SrCaZn2Si2 (P-3m1)

This crystal was modelled from SrLaZn2Si2 (P-3m1) by replacing La by Ca.

Structure relaxed by r2SCAN in our DFT code. Relaxed separately: PBEsol (our DFT code).

Computing times, on virtual CPUs of a shared AMD EPYC server
Method | k-points | One run
r2SCAN (our DFT code) | 10×10×4 | 43 s on 1 CPU
PBEsol (our DFT code) | 10×10×4 | 24 s on 1 CPU
MS0 (VASP) | 10×10×4 | not given
MS2 (GPAW) | 10×10×4 | not given
HSE06 (our DFT code) | 8×8×3 | 50 s on 2 CPUs
HSE12s (our DFT code) | 8×8×3 | 53 s on 2 CPUs
One run is the wall time to compute the 6-atom cell from scratch, at fixed geometry with those k-points, plus any analysis of its bands, orbitals and charges, which differs between methods.

The plasma energy is the unscreened one, from the bands' slopes on the Fermi surface, which was sampled on a fine grid of its own, and not on the k-mesh. It is not the plasmon's energy, which is shifted by transitions between bands. Among metals that have been measured, Drude fits to optical data mostly come within 10% of such values for simple and noble metals. They are up to about 40% lower for transition metals and their compounds, and lower still for strongly correlated ones. The mean over directions is a root mean square, and can be far from the value in any one direction: here the values in the basal plane and along c differ by a factor of up to 1.8. The product ρλ of resistivity and mean free path follows from the Fermi surface alone, which was sampled on a fine grid of its own, and not on the k-mesh. It assumes one mean free path λ for all electrons, and gives neither ρ nor λ by itself. The smaller it is, the less resistivity a thin film's or wire's surfaces add. As a guide to real films it is rough: among metals that have been measured, fits to resistivity against thickness match it for some, and are larger for most, at times tenfold. The mean over directions is a harmonic one, and can be far from the value in any one direction: here the values in the basal plane and along c differ by a factor of up to 1.9.

The crystal is trigonal (P-3m1). Its primitive cell in extended XYZ format, in Å:
6
Lattice="4.2367 0 0 -2.1183 3.6691 0 0 0 8.6421" pbc="T T T"
Si 0 2.446 6.381
Si 2.118 1.223 2.261
Zn 0 2.446 2.3
Zn 2.118 1.223 6.342
Sr 0 0 0
Ca 0 0 4.321

Formation energy (eV/atom): r2SCAN gives −0.523, PBEsol gives −0.466
Volume per atom (Å³): r2SCAN gives 22.39, PBEsol gives 21.69
Drude plasma energy (mean over directions), in eV: r2SCAN gives 1.53, PBEsol gives 1.92
Resistivity times mean free path, ρλ (mean over directions), in 10⁻¹⁶ Ω m²: r2SCAN gives 83.9, PBEsol gives 58.9

It has no band gap in r2SCAN. It has none in HSE06 or HSE12s either.

At 0 K, r2SCAN finds no imaginary vibration in a supercell of 192 atoms.